Orthorhombic Pb2HfNbO6 from first principles

Pb2HfNbO6 was derived from Ba2HfTiO6 (Pmm2; itself made from BaTiO3 by substitution) by replacing Ba by Pb, then replacing Ti by Nb.

Method
The geometry is from PBE (VASP, 520 eV cutoff) under symmetry constraints. Values from the machine-learned potential SevenNet-0 follow a separate relaxation.

Computing times, on virtual CPUs of a shared server
Method | k-points | One run
PBE (VASP) | 8×4×7 | 5 min on 1 CPU
revTPSS (VASP) | 8×4×7 | 5.2 min on 4 CPUs
SevenNet-0 | n/a | under 1 s on 1 CPU
One run is the wall time to compute the 10-atom cell from scratch, at fixed geometry with those k-points, plus any analysis of its bands, orbitals and charges, which differs between methods.

A machine-learned potential finds that this structure, once disturbed, distorts and gains at least 7 meV per atom. The density of states is a broadened average over interpolated bands, and can be 20% or more from the value at the Fermi level itself.

Properties
Property | Method and value
Formation energy (eV/atom) | PBE gives −2.276, SevenNet-0 gives −2.264
Volume per atom (Å³) | PBE gives 14.12, SevenNet-0 gives 14.28
Density of states at E_F (states/eV per atom) | PBE gives 0.36

It has no band gap in PBE, and the states at the Fermi level are mainly Nb d.

Stability
At 0 K, SevenNet-0 finds it unstable, with imaginary vibration at the zone centre (down to 38i cm⁻¹).

Structure
data_Pb2HfNbO6
_symmetry_space_group_name_H-M 'Pmm2'
_symmetry_Int_Tables_number 25
_cell_length_a 4.13
_cell_length_b 8.279
_cell_length_c 4.13
_cell_angle_alpha 90
_cell_angle_beta 90
_cell_angle_gamma 90
loop_
_atom_site_label
_atom_site_fract_x
_atom_site_fract_y
_atom_site_fract_z
O1 0 0.2467 0.038
O2 0.5 0 0.0586
O3 0 0 0.5598
O4 0.5 0.5 0.0276
O5 0 0.5 0.5611
Nb1 0 0 0.077
Pb1 0.5 0.2504 0.6421
Hf1 0 0.5 0.0758